Relaxed structures: PtAu

One point defect at a time was put into PtAu: Au-on-Pt antisite; Au vacancy. The perfect cell has 36 atoms. Its lattice was held, and the atoms relaxed.

PtAu (P4/nmm), relaxed in r2SCAN+D3(BJ)-ATM:
{"group": "P4/nmm", "origin": 2, "cell": {"a": 2.813, "c": 8.208}, "sites": [["Au", "2c", 0.25, 0.25, 0.3692], ["Pt", "2c", 0.25, 0.25, 0.8818]]}

A neutral Au-on-Pt antisite in PtAu (P4/nmm), 36-atom cell, relaxed in r2SCAN:
{"group": "P4mm", "cell": {"a": 8.455, "c": 8.233}, "sites": [["Au", "1a", 0, 0, 0.3666], ["Au", "1b", 0.5, 0.5, 0.1222], ["Au", "1b", 0.5, 0.5, 0.6323], ["Au", "4d", 0.1659, 0.1659, 0.6304], ["Au", "4d", 0.3323, 0.3323, 0.3707], ["Au", "4e", 0, 0.3331, 0.3692], ["Au", "4f", 0.1665, 0.5, 0.631], ["Pt", "1a", 0, 0, 0.8834], ["Pt", "4d", 0.1676, 0.1676, 0.1176], ["Pt", "4d", 0.3324, 0.3324, 0.8808], ["Pt", "4e", 0, 0.333, 0.8811], ["Pt", "4f", 0.1646, 0.5, 0.1179]]}

A neutral Au-on-Pt antisite in PtAu (P4/nmm), 36-atom cell, relaxed in PBEsol:
{"group": "P4mm", "cell": {"a": 8.406, "c": 8.142}, "sites": [["Au", "1a", 0, 0, 0.3676], ["Au", "1b", 0.5, 0.5, 0.1228], ["Au", "1b", 0.5, 0.5, 0.6313], ["Au", "4d", 0.166, 0.166, 0.6299], ["Au", "4d", 0.3323, 0.3323, 0.3712], ["Au", "4e", 0, 0.3332, 0.3697], ["Au", "4f", 0.1665, 0.5, 0.6304], ["Pt", "1a", 0, 0, 0.8829], ["Pt", "4d", 0.1674, 0.1674, 0.118], ["Pt", "4d", 0.3325, 0.3325, 0.8805], ["Pt", "4e", 0, 0.333, 0.881], ["Pt", "4f", 0.1649, 0.5, 0.1182]]}

A neutral Au-on-Pt antisite in PtAu (P4/nmm), 36-atom cell, relaxed in r2SCAN+D3(BJ)-ATM:
{"group": "P4mm", "cell": {"a": 8.438, "c": 8.208}, "sites": [["Au", "1a", 0, 0, 0.3668], ["Au", "1b", 0.5, 0.5, 0.1228], ["Au", "1b", 0.5, 0.5, 0.6319], ["Au", "4d", 0.1659, 0.1659, 0.6302], ["Au", "4d", 0.3323, 0.3323, 0.3709], ["Au", "4e", 0, 0.3331, 0.3694], ["Au", "4f", 0.1665, 0.5, 0.6309], ["Pt", "1a", 0, 0, 0.883], ["Pt", "4d", 0.1676, 0.1676, 0.1177], ["Pt", "4d", 0.3325, 0.3325, 0.8806], ["Pt", "4e", 0, 0.3329, 0.881], ["Pt", "4f", 0.1646, 0.5, 0.1181]]}

A neutral Au vacancy in PtAu (P4/nmm), 36-atom cell, relaxed in r2SCAN:
{"group": "P4mm", "cell": {"a": 8.455, "c": 8.233}, "sites": [["Au", "1a", 0, 0, 0.3689], ["Au", "4d", 0.1679, 0.1679, 0.6319], ["Au", "4d", 0.3347, 0.3347, 0.3718], ["Au", "4e", 0, 0.3343, 0.3705], ["Au", "4f", 0.1794, 0.5, 0.6309], ["Pt", "1a", 0, 0, 0.8795], ["Pt", "1b", 0.5, 0.5, 0.1201], ["Pt", "4d", 0.1663, 0.1663, 0.1164], ["Pt", "4d", 0.337, 0.337, 0.8805], ["Pt", "4e", 0, 0.3354, 0.8804], ["Pt", "4f", 0.1674, 0.5, 0.1178]]}

A neutral Au vacancy in PtAu (P4/nmm), 36-atom cell, relaxed in PBEsol:
{"group": "P4mm", "cell": {"a": 8.406, "c": 8.142}, "sites": [["Au", "1a", 0, 0, 0.3694], ["Au", "4d", 0.1678, 0.1678, 0.6312], ["Au", "4d", 0.3349, 0.3349, 0.3725], ["Au", "4e", 0, 0.3342, 0.371], ["Au", "4f", 0.1778, 0.5, 0.6304], ["Pt", "1a", 0, 0, 0.8796], ["Pt", "1b", 0.5, 0.5, 0.12], ["Pt", "4d", 0.1665, 0.1665, 0.1169], ["Pt", "4d", 0.3367, 0.3367, 0.8799], ["Pt", "4e", 0, 0.3351, 0.8802], ["Pt", "4f", 0.1675, 0.5, 0.1182]]}

A neutral Au vacancy in PtAu (P4/nmm), 36-atom cell, relaxed in r2SCAN+D3(BJ)-ATM:
{"group": "P4mm", "cell": {"a": 8.438, "c": 8.208}, "sites": [["Au", "1a", 0, 0, 0.3692], ["Au", "4d", 0.1679, 0.1679, 0.6316], ["Au", "4d", 0.3348, 0.3348, 0.3722], ["Au", "4e", 0, 0.3343, 0.3706], ["Au", "4f", 0.1793, 0.5, 0.6307], ["Pt", "1a", 0, 0, 0.8793], ["Pt", "1b", 0.5, 0.5, 0.1204], ["Pt", "4d", 0.1663, 0.1663, 0.1167], ["Pt", "4d", 0.3371, 0.3371, 0.8801], ["Pt", "4e", 0, 0.3354, 0.8802], ["Pt", "4f", 0.1674, 0.5, 0.1179]]}
